Relaxed structures: RuIr

Films of RuIr with (10-10) faces were cut to different thicknesses. Each has the bulk's composition, and bare surfaces. The in-plane lattice was held at the bulk's, and all atoms relaxed.

RuIr (P-3m1), relaxed in r2SCAN (VASP):
{"group": "P-3m1", "cell": {"a": 2.724, "c": 8.679}, "sites": [["Ir", "2d", "1/3", "2/3", 0.8691], ["Ru", "2d", "1/3", "2/3", 0.3802]]}

The (10-10) surface of RuIr (P-3m1), 4.7 Å film, relaxed in r2SCAN (VASP):
8
Lattice="2.7235 0 0 0 8.679 0 0 0 16.1291" pbc="T T F"
Ir 1.362 1.093 6.647
Ru 1.362 5.375 6.673
Ir 0 7.56 7.197
Ru 0 3.255 7.255
Ir 0 1.119 8.933
Ru 0 5.424 8.875
Ru 1.362 3.304 9.456
Ir 1.362 7.586 9.482

The (10-10) surface of RuIr (P-3m1), 7.0 Å film, relaxed in r2SCAN (VASP):
12
Lattice="2.7235 0 0 0 8.679 0 0 0 18.4759" pbc="T T F"
Ru 1.362 5.365 6.614
Ir 1.362 1.1 6.692
Ir 0 7.544 7.211
Ru 0 3.28 7.254
Ir 0 1.146 8.943
Ru 0 5.361 8.858
Ir 1.362 7.533 9.533
Ru 1.362 3.318 9.618
Ru 1.362 5.399 11.222
Ir 1.362 1.135 11.265
Ir 0 7.579 11.784
Ru 0 3.314 11.862

The (10-10) surface of RuIr (P-3m1), 9.4 Å film, relaxed in r2SCAN (VASP):
16
Lattice="2.7235 0 0 0 8.679 0 0 0 20.8227" pbc="T T F"
Ru 1.362 5.356 6.597
Ir 1.362 1.076 6.652
Ir 0 7.538 7.196
Ru 0 3.258 7.25
Ru 0 5.385 8.806
Ir 0 1.125 8.917
Ru 1.362 3.318 9.599
Ir 1.362 7.521 9.605
Ir 1.362 1.158 11.218
Ru 1.362 5.361 11.223
Ir 0 7.554 11.906
Ru 0 3.294 12.017
Ir 0 1.141 13.627
Ru 0 5.421 13.572
Ru 1.362 3.323 14.226
Ir 1.362 7.603 14.17
